Relaxed structures: CsK2CdF5

In CsK2CdF5, a fraction x of the K atoms was replaced by Rb. Every composition used one cell of 9 atoms with 2 of these sites, and the atoms and the lattice relaxed.

CsK2CdF5 (Immm), relaxed in PBEsol (VASP):
{"group": "Immm", "cell": {"a": 4.372, "b": 6.378, "c": 12.5}, "sites": [["Cd", "2c", 0, 0, 0.5], ["Cs", "2a", 0, 0, 0], ["F", "2d", 0, 0.5, 0], ["F", "8l", 0, 0.2362, 0.3678], ["K", "4j", 0, 0.5, 0.2129]]}

CsK2CdF5 (Immm), relaxed in SOGGA (VASP):
{"group": "Immm", "cell": {"a": 4.37, "b": 6.37, "c": 12.501}, "sites": [["Cd", "2c", 0, 0, 0.5], ["Cs", "2a", 0, 0, 0], ["F", "2d", 0, 0.5, 0], ["F", "8l", 0, 0.2362, 0.3679], ["K", "4j", 0, 0.5, 0.2126]]}

CsK2CdF5 (Immm), relaxed in LDA (SIESTA):
{"group": "Immm", "cell": {"a": 4.253, "b": 6.087, "c": 12.224}, "sites": [["Cd", "2c", 0, 0, 0.5], ["Cs", "2a", 0, 0, 0], ["F", "2d", 0, 0.5, 0], ["F", "8l", 0, 0.2411, 0.3664], ["K", "4j", 0, 0.5, 0.2103]]}

CsRbKCdF5 (Imm2), relaxed in PBEsol (VASP):
{"group": "Imm2", "cell": {"a": 4.386, "b": 6.436, "c": 12.784}, "sites": [["Cd", "2a", 0, 0, 0.5013], ["Cs", "2a", 0, 0, 0.0003], ["F", "2b", 0, 0.5, 0.9955], ["F", "4d", 0, 0.2322, 0.3717], ["F", "4d", 0, 0.2402, 0.6291], ["K", "2b", 0, 0.5, 0.7879], ["Rb", "2b", 0, 0.5, 0.2134]]}

CsRbKCdF5 (Imm2), relaxed in SOGGA (VASP):
{"group": "Imm2", "cell": {"a": 4.383, "b": 6.428, "c": 12.78}, "sites": [["Cd", "2a", 0, 0, 0.5013], ["Cs", "2a", 0, 0, 0.0003], ["F", "2b", 0, 0.5, 0.9955], ["F", "4d", 0, 0.2323, 0.3717], ["F", "4d", 0, 0.2402, 0.629], ["K", "2b", 0, 0.5, 0.7881], ["Rb", "2b", 0, 0.5, 0.2131]]}

CsRbKCdF5 (Imm2), relaxed in LDA (SIESTA):
{"group": "Imm2", "cell": {"a": 4.263, "b": 6.13, "c": 12.519}, "sites": [["Cd", "2a", 0, 0, 0.5023], ["Cs", "2a", 0, 0, 0.9993], ["F", "2b", 0, 0.5, 0.9941], ["F", "4d", 0, 0.2372, 0.371], ["F", "4d", 0, 0.2467, 0.6307], ["K", "2b", 0, 0.5, 0.79], ["Rb", "2b", 0, 0.5, 0.2108]]}

CsRb2CdF5 (Immm), relaxed in PBEsol (VASP):
{"group": "Immm", "cell": {"a": 4.4, "b": 6.482, "c": 13.057}, "sites": [["Cd", "2c", 0, 0, 0.5], ["Cs", "2a", 0, 0, 0], ["F", "2d", 0, 0.5, 0], ["F", "8l", 0, 0.2361, 0.3743], ["Rb", "4j", 0, 0.5, 0.2129]]}
